Relaxed structures: NiRuF6

A uniaxial stress strained NiRuF6 along [1-100]. Positive strain is tensile. The atoms and the rest of the lattice relaxed, so that the only stress is the imposed one.

NiRuF6 (P312), -2% uniaxial strain along [1-100], spin-polarized, relaxed in r2SCAN (VASP):
{"group": "C2", "cell": {"a": 4.839, "b": 8.175, "c": 4.639, "beta": 90.1}, "sites": [["F", "4c", 0.1613, 0.1697, 0.7481], ["F", "4c", 0.1661, 0.4965, 0.7486], ["F", "4c", 0.1776, 0.8341, 0.7462], ["Ni", "2a", 0, 0.9986, 0], ["Ru", "2b", 0, 0.3341, 0.5]]}

NiRuF6 (P312), -2% uniaxial strain along [1-100], spin-polarized, relaxed in PBEsol (GPAW):
{"group": "C2", "cell": {"a": 4.833, "b": 8.162, "c": 4.599, "beta": 90.07}, "sites": [["F", "4c", 0.1612, 0.1702, 0.7476], ["F", "4c", 0.165, 0.4962, 0.749], ["F", "4c", 0.1782, 0.8338, 0.746], ["Ni", "2a", 0, 0.9988, 0], ["Ru", "2b", 0, 0.3342, 0.5]]}

NiRuF6 (P312), -3% uniaxial strain along [1-100], spin-polarized, relaxed in r2SCAN (VASP):
{"group": "C2", "cell": {"a": 4.85, "b": 8.091, "c": 4.655, "beta": 90.15}, "sites": [["F", "4c", 0.1622, 0.1694, 0.7483], ["F", "4c", 0.1669, 0.4974, 0.749], ["F", "4c", 0.1786, 0.8337, 0.7453], ["Ni", "2a", 0, 0.9979, 0], ["Ru", "2b", 0, 0.3344, 0.5]]}

NiRuF6 (P312), -3% uniaxial strain along [1-100], spin-polarized, relaxed in PBEsol (GPAW):
{"group": "C2", "cell": {"a": 4.844, "b": 8.079, "c": 4.616, "beta": 90.11}, "sites": [["F", "4c", 0.1619, 0.1699, 0.7477], ["F", "4c", 0.1656, 0.4971, 0.7495], ["F", "4c", 0.179, 0.8334, 0.7451], ["Ni", "2a", 0, 0.9981, 0], ["Ru", "2b", 0, 0.3346, 0.5]]}

NiRuF6 (P312), -3% uniaxial strain along [1-100], other dimensions held, spin-polarized, relaxed in r2SCAN (VASP):
{"group": "C2", "cell": {"a": 4.816, "b": 8.091, "c": 4.605, "beta": 90.0}, "sites": [["F", "4c", 0.1646, 0.8306, 0.2513], ["F", "4c", 0.1656, 0.5016, 0.2505], ["F", "4c", 0.1759, 0.1674, 0.2536], ["Ni", "2a", 0, 0.0016, 0], ["Ru", "2b", 0, 0.6658, 0.5]]}

NiRuF6 (P312), -3% uniaxial strain along [1-100], other dimensions held, spin-polarized, relaxed in PBEsol (GPAW):
{"group": "C2", "cell": {"a": 4.809, "b": 8.079, "c": 4.564, "beta": 90.0}, "sites": [["F", "4c", 0.1645, 0.5019, 0.2502], ["F", "4c", 0.1646, 0.8302, 0.252], ["F", "4c", 0.1764, 0.1677, 0.2533], ["Ni", "2a", 0, 0.0014, 0], ["Ru", "2b", 0, 0.6656, 0.5]]}
